Computed properties of TiPdAu6 (C2/m)

The starting structure is a calculated one from the Alexandria database (agm005827146).

VASP relaxed the cell in r2SCAN, with PBE PAW potentials (Ti_sv, Pd, Au), a 450 eV cutoff, Gaussian smearing of 0.1 eV. A copy was also relaxed with PBEsol (VASP) and the machine-learned potential SevenNet-0.

Computing times, on virtual CPUs of a shared Intel Xeon server
Method | k-points | One run
r2SCAN (VASP) | 10×10×5 | not given
r2SCAN (GPAW) | 10×10×5 | 6.8 min on 8 CPUs
PBEsol (VASP) | 10×10×5 | not given
MGGAC (VASP) | 10×10×5 | not given
SevenNet-0 | n/a | under 1 s on 1 CPU
One run is the wall time to compute the 8-atom cell from scratch, at fixed geometry with those k-points, plus any analysis of its bands, orbitals and charges, which differs between methods.

The density of states is a broadened average over interpolated bands, and can be 20% or more from the value at the Fermi level itself. The k-mesh alone can make changes of about 3% in the density of states, so its trend here is hardly resolved.

Property | Method and value
Formation energy (eV/atom) | r2SCAN gives −0.212, PBEsol gives −0.218, SevenNet-0 gives −0.236
Volume per atom (Å³) | r2SCAN gives 16.91, PBEsol gives 16.40, SevenNet-0 gives 17.34
Bulk modulus (GPa) | SevenNet-0 gives 144
Density of states at E_F (states/eV per atom) | r2SCAN gives 0.56, PBEsol gives 0.60

It has no band gap in r2SCAN, and the states at the Fermi level are mainly Ti d and Au d.

At 0 K, SevenNet-0 finds no imaginary vibration in a supercell of 64 atoms.

The crystal is monoclinic (C2/m). Its primitive cell in fractional coordinates:
a, b, c = 4.939, 4.939, 8.312 Å; α, β, γ = 115.08°, 115.08°, 48.94°
Ti 0 0 0
Pd 0 0 0.5
Au 0.2471 0.2471 0.3714
Au 0.7529 0.7529 0.6286
Au 0.2511 0.2511 0.8778
Au 0.7489 0.7489 0.1222
Au 0.4981 0.4981 0.753
Au 0.5019 0.5019 0.247